Relaxed structures: CsRb

The outermost plane of Cs on both faces of a (010) film of CsRb was replaced by Na, K or Ba. The film has 6 atoms in its cell. They relaxed, at the in-plane lattice that an earlier step gave it.

A (010) film of CsRb, about 13 Å thick (on the ordered crystal's own axes), relaxed in PBEsol (VASP):
6
Lattice="9.1588 0.0016 0 -0.5308 5.0235 0 0 0 21.3874" pbc="T T F"
Cs 1.157 2.176 6.455
Rb 5.407 4.771 6.606
Rb 3.165 0.153 10.694
Cs 7.423 2.732 10.694
Rb 5.407 4.771 14.782
Cs 1.157 2.176 14.932

A (010) film of CsRb, about 13 Å thick (on the ordered crystal's own axes), with Na for the outermost Cs, relaxed in PBEsol (VASP):
6
Lattice="9.1588 0.0016 0 -0.5308 5.0235 0 0 0 21.4713" pbc="T T F"
Rb 5.126 4.938 6.762
Na 1.392 2.034 7.457
Cs 7.542 2.899 10.736
Rb 2.607 4.959 10.736
Na 1.392 2.034 14.014
Rb 5.126 4.938 14.71

A (010) film of CsRb, about 13 Å thick (on the ordered crystal's own axes), with K for the outermost Cs, relaxed in PBEsol (VASP):
6
Lattice="9.1588 0.0016 0 -0.5308 5.0235 0 0 0 21.4713" pbc="T T F"
Rb 5.398 4.77 6.63
K 1.168 2.149 6.934
Rb 3.151 0.139 10.736
Cs 7.432 2.802 10.736
K 1.168 2.149 14.538
Rb 5.398 4.77 14.842

A (010) film of CsRb, about 13 Å thick (on the ordered crystal's own axes), with Ba for the outermost Cs, relaxed in PBEsol (VASP):
6
Lattice="9.1588 0.0016 0 -0.5308 5.0235 0 0 0 21.4713" pbc="T T F"
Rb 5.283 4.828 6.59
Ba 1.137 1.9 7.326
Cs 7.438 3.541 10.736
Rb 2.908 4.805 10.736
Ba 1.137 1.9 14.145
Rb 5.283 4.828 14.881
